Relaxed structures: MgZn3Si2O8

One point defect at a time was put into MgZn3Si2O8: O vacancy (site 1 of 4); Zn vacancy (site 1 of 2); Li interstitial. The perfect cell has 28 atoms. Its lattice was held, and the atoms relaxed.

A neutral O vacancy (site 1 of 4) in MgZn3Si2O8 (C2), 28-atom cell, relaxed in r2SCAN (VASP) (doubtful: the result may have an error that comes from the set-up or the analysis):
27
Lattice="4.3886 0 -4.7654 0 -6.9597 0 -5.1708 0 -4.7869" pbc="T T T"
O 0.313 -3.089 -8.32
Zn -1.047 -0.096 -8.013
Mg -2.99 -2.814 -7.146
Zn 0.252 -3.509 -6.395
O -1.482 -6.56 -6.069
O -1.67 -3.834 -6.086
O 1.131 -5.155 -5.778
O -3.729 -1.634 -5.749
O -3.826 -5.321 -5.644
O 0.928 -1.795 -5.648
Si -2.198 -5.23 -5.418
Si 2.556 -1.729 -5.349
Zn 4.37 -4.162 -4.764
Zn -0.449 -0.66 -4.778
Si 1.468 -5.244 -4.169
Si -3.5 -1.649 -4.121
O 3.086 -5.366 -3.884
O -1.888 -5.172 -3.801
O -1.856 -1.688 -3.811
O 2.902 -1.647 -3.756
O 0.715 -6.578 -3.583
O 0.892 -3.877 -3.444
Zn -1.054 -3.462 -3.17
Mg -2.558 -6.361 -2.398
Zn 0.623 -0.002 -1.675
O -1.276 -0.382 -1.322
O -1.152 -3.089 -1.221

A neutral O vacancy (site 1 of 4) in MgZn3Si2O8 (C2), 28-atom cell, relaxed in PBEsol (VASP) (doubtful: the result may have an error that comes from the set-up or the analysis):
27
Lattice="4.3768 0 -4.7662 0 -6.9583 0 -5.1823 0 -4.8112" pbc="T T T"
O 0.291 -3.097 -8.335
Zn -1.077 -0.094 -8.04
Mg -3.011 -2.822 -7.17
Zn 0.242 -3.508 -6.407
O -1.486 -6.57 -6.091
O -1.677 -3.824 -6.105
O 1.113 -5.154 -5.794
O -3.744 -1.629 -5.772
O -3.843 -5.314 -5.673
O 0.913 -1.787 -5.675
Si -2.204 -5.23 -5.438
Si 2.549 -1.729 -5.359
Zn 4.357 -4.155 -4.76
Zn -0.458 -0.659 -4.786
Si 1.454 -5.243 -4.177
Si -3.518 -1.642 -4.135
O 3.081 -5.361 -3.876
O -1.896 -5.173 -3.813
O -1.864 -1.683 -3.813
O 2.899 -1.648 -3.757
O 0.707 -6.59 -3.585
O 0.873 -3.868 -3.454
Zn -1.073 -3.465 -3.183
Mg -2.575 -6.377 -2.415
Zn 0.623 -6.956 -1.672
O -1.272 -0.369 -1.327
O -1.146 -3.098 -1.232

A neutral Zn vacancy (site 1 of 2) in MgZn3Si2O8 (C2), 28-atom cell, spin-polarized, relaxed in r2SCAN (VASP):
27
Lattice="4.3886 0 -4.7654 0 -6.9597 0 -5.1708 0 -4.7869" pbc="T T T"
O 0.262 -3.066 -8.31
O 0.46 -0.351 -8.243
Zn -1.423 -0.005 -7.892
Zn 0.189 -3.445 -6.368
O -1.686 -3.874 -6.102
O -1.674 -6.584 -6.047
O 1.059 -5.132 -5.789
O -3.704 -1.675 -5.768
O 1.027 -1.867 -5.738
O -3.851 -5.286 -5.587
Si 2.604 -1.728 -5.387
Si -2.218 -5.233 -5.349
Si 1.436 -5.233 -4.203
Si -3.386 -1.728 -4.165
O 3.069 -5.286 -3.965
O -1.841 -5.132 -3.763
O -1.809 -1.867 -3.815
O 2.922 -1.675 -3.784
O 0.892 -6.584 -3.505
O 0.904 -3.874 -3.451
Zn -0.971 -3.445 -3.185
Mg -2.585 -6.362 -2.393
Mg 2.194 -2.831 -2.383
Zn 0.641 -0.005 -1.661
O -1.243 -0.351 -1.31
O -1.044 -3.066 -1.243
Zn 0 -4.133 0

A neutral Zn vacancy (site 1 of 2) in MgZn3Si2O8 (C2), 28-atom cell, spin-polarized, relaxed in PBEsol (VASP):
27
Lattice="4.3768 0 -4.7662 0 -6.9583 0 -5.1823 0 -4.8112" pbc="T T T"
O 0.226 -3.078 -8.328
O 0.422 -0.34 -8.266
Zn -1.464 -0.009 -7.914
Zn 0.193 -3.436 -6.378
O -1.659 -6.589 -6.067
O -1.684 -3.862 -6.115
O 1.053 -5.129 -5.806
O 1.017 -1.847 -5.764
O -3.721 -1.676 -5.795
O -3.861 -5.282 -5.629
Si -2.219 -5.236 -5.369
Si 2.598 -1.73 -5.397
Si 1.414 -5.236 -4.208
Si -3.404 -1.73 -4.181
O 3.056 -5.282 -3.948
O -1.858 -5.129 -3.772
O -1.823 -1.847 -3.814
O 2.916 -1.676 -3.783
O 0.853 -6.589 -3.51
O 0.879 -3.862 -3.462
Zn -0.999 -3.436 -3.199
Mg -2.591 -6.382 -2.406
Mg 2.188 -2.846 -2.383
Zn 0.658 -0.009 -1.663
O -1.227 -0.34 -1.311
O -1.031 -3.078 -1.249
Zn 0 -4.144 0

A neutral Li interstitial in MgZn3Si2O8 (C2), 28-atom cell, relaxed in r2SCAN (VASP):
29
Lattice="4.3886 0 -4.7654 0 -6.9597 0 -5.1708 0 -4.7869" pbc="T T T"
O 0.408 -3.088 -8.383
O 0.467 -0.366 -8.38
Zn -1.442 -6.951 -7.985
Mg -2.829 -3.06 -7.195
Mg 1.763 -6.47 -7.138
Zn 0.357 -3.482 -6.447
O -1.555 -6.583 -6.056
O -1.503 -3.837 -5.976
O -3.671 -1.716 -5.901
O 1.134 -5.187 -5.771
O -3.74 -5.055 -5.772
O 0.975 -1.713 -5.734
Si -2.148 -5.216 -5.392
Si 2.562 -1.732 -5.346
Zn 4.372 -4.13 -4.764
Zn -0.395 -0.619 -4.836
Si -3.329 -1.739 -4.281
Si 1.377 -5.175 -4.153
O -1.71 -1.787 -3.898
O -1.908 -5.321 -3.784
O 2.988 -5.138 -3.771
O 2.888 -1.714 -3.759
O 0.738 -6.559 -3.525
O 0.776 -3.785 -3.485
Zn -1.216 -3.641 -3.233
Li -0.021 -1.842 -2.35
Zn 0.737 -6.756 -1.516
O -1.16 -0.432 -1.351
O -1.118 -3.049 -1.288

A neutral Li interstitial in MgZn3Si2O8 (C2), 28-atom cell, relaxed in PBEsol (VASP):
29
Lattice="4.3768 0 -4.7662 0 -6.9583 0 -5.1823 0 -4.8112" pbc="T T T"
O 0.389 -3.104 -8.395
O 0.43 -0.354 -8.412
Zn -1.475 -6.942 -8.016
Mg -2.848 -3.08 -7.219
Mg 1.741 -6.498 -7.145
Zn 0.355 -3.478 -6.451
O -1.572 -6.594 -6.081
O -1.508 -3.825 -5.986
O -3.686 -1.722 -5.928
O 1.113 -5.194 -5.785
O -3.759 -5.049 -5.803
O 0.964 -1.689 -5.767
Si -2.157 -5.215 -5.406
Si 2.558 -1.726 -5.348
Zn 4.359 -4.118 -4.769
Zn -0.405 -0.604 -4.849
Si -3.343 -1.741 -4.3
Si 1.359 -5.176 -4.158
O -1.716 -1.774 -3.894
O -1.912 -5.333 -3.79
O 2.982 -5.127 -3.767
O 2.879 -1.714 -3.75
O 0.734 -6.575 -3.521
O 0.753 -3.776 -3.496
Zn -1.246 -3.647 -3.232
Li -0.043 -1.819 -2.41
Zn 0.764 -6.773 -1.503
O -1.118 -3.056 -1.296
O -1.142 -0.417 -1.346
